Relaxed structures: SiGe

One point defect at a time was put into SiGe: Si vacancy; Si-on-Ge antisite; Cu interstitial. The perfect cell has 32 atoms. Its lattice was held, and the atoms relaxed.

A neutral Cu interstitial in SiGe (Pmma), 32-atom cell, relaxed in PBEsol (GPAW):
{"group": "Fmm2", "cell": {"a": 15.703, "b": 15.739, "c": 11.103}, "sites": [["Cu", "4a", 0, 0, 0.0135], ["Ge", "8c", 0, 0.1248, 0.3715], ["Ge", "8c", 0, 0.1272, 0.869], ["Ge", "16e", 0.1248, 0.1249, 0.5024], ["Ge", "16e", 0.1264, 0.1256, 0.0032], ["Ge", "16e", 0.2495, 0.1255, 0.3711], ["Si", "4a", 0, 0, 0.2466], ["Si", "4a", 0, 0, 0.7458], ["Si", "8b", 0.25, 0.25, 0.246], ["Si", "8c", 0, 0.2476, 0.2442], ["Si", "8d", 0.1242, 0, 0.6269], ["Si", "8d", 0.129, 0, 0.1313], ["Si", "8d", 0.2464, 0, 0.7491], ["Si", "16e", 0.1252, 0.2493, 0.6277]]}
